Hf4NbVC6 (C2/m)

This crystal was built from Hf2NbC3 (P-3m1) by replacing 50% of the Nb by Mo in an ordered pattern, then replacing Mo by V.

Method
The geometry is from r2SCAN (500 eV cutoff) under symmetry constraints. Values from the hybrid HSE06, PBEsol and the machine-learned potential PET-OMat-S follow a separate relaxation.

Computing times, on virtual CPUs of a shared AMD EPYC server
Method | k-points | One run
r2SCAN | 9×6×9 | 2.6 min on 1 CPU
PBEsol | 9×6×9 | 1.7 min on 1 CPU
r2SCAN+rVV10+SOC | 9×6×9 | 1.8 min on 6 CPUs
HISS | 9×6×9 | 77 s on 12 CPUs
HSE06 | 9×6×9 | 75 s on 12 CPUs
PET-OMat-S | n/a | under 1 s on 1 CPU
One run is the wall time to compute the 12-atom cell from scratch, at fixed geometry with those k-points, plus any analysis of its bands, orbitals and charges, which differs between methods.

The formation energy's elemental references include diamond-cubic C. HSE06 tends to make a metal's bands too wide and its moments too large, so a GGA is often nearer to measurement. The density of states is a broadened average over interpolated bands, and can be 20% or more from the value at the Fermi level itself.

Structure
The crystal is monoclinic (C2/m). Its primitive cell in extended XYZ format, in Å:
12
Lattice="0 1.6052 2.7804 -0.0024 -4.8117 2.7781 7.853 -1.6002 2.7775" pbc="T T T"
C 3.927 -3.21 5.561
C 3.923 -1.596 2.775
C 6.618 -3.18 3.689
C 6.643 -4.835 6.499
C 1.232 -1.627 4.647
C 1.208 0.028 1.837
V 0 0 0
Nb -0.001 -1.603 2.779
Hf 2.573 -3.211 3.708
Hf 2.576 0.009 3.702
Hf 5.277 -1.596 4.628
Hf 5.275 -4.815 4.634

Properties
Property | r2SCAN | HSE06 | PBEsol | PET-OMat-S
Formation energy (eV/atom) | −0.933 | −0.867 | −0.824 | −0.806
Volume per atom (Å³) | 11.68 | 11.58 | 11.43 | 11.74
Bulk modulus (GPa) | n/a | n/a | 269 | 245
Density of states within 0.4 eV of E_F (states/eV per atom) | 0.29 | 0.23 | 0.30 | n/a
Shear modulus (GPa) | n/a | n/a | 199 | 172
Debye temperature from elasticity (K) | n/a | n/a | 614 | 573

It has no band gap in r2SCAN, and the states at the Fermi level are mainly V d and C p. It has none in HISS or HSE06 either.

Stability
At 0 K, r2SCAN finds no imaginary vibration at the zone centre.